Relaxed structures: Ca2BiTaO6

Hydrostatic pressure was applied to Ca2BiTaO6. The atoms and the lattice relaxed at each pressure.

Ca2BiTaO6 (I4/m), at 2 GPa, relaxed in LDA:
{"group": "I4/m", "cell": {"a": 5.666, "c": 8.319}, "sites": [["Bi", "2b", 0, 0, 0.5], ["Ca", "4d", 0, 0.5, 0.25], ["O", "4e", 0, 0, 0.2337], ["O", "8h", 0.1377, 0.681, 0], ["Ta", "2a", 0, 0, 0]]}

Ca2BiTaO6 (I4/m), at 4 GPa, relaxed in LDA:
{"group": "I4/m", "cell": {"a": 5.638, "c": 8.299}, "sites": [["Bi", "2b", 0, 0, 0.5], ["Ca", "4d", 0, 0.5, 0.25], ["O", "4e", 0, 0, 0.2339], ["O", "8h", 0.1372, 0.6799, 0], ["Ta", "2a", 0, 0, 0]]}

Ca2BiTaO6 (I4/m), at 8 GPa, relaxed in LDA:
{"group": "I4/m", "cell": {"a": 5.586, "c": 8.26}, "sites": [["Bi", "2b", 0, 0, 0.5], ["Ca", "4d", 0, 0.5, 0.25], ["O", "4e", 0, 0, 0.2342], ["O", "8h", 0.1362, 0.6779, 0], ["Ta", "2a", 0, 0, 0]]}
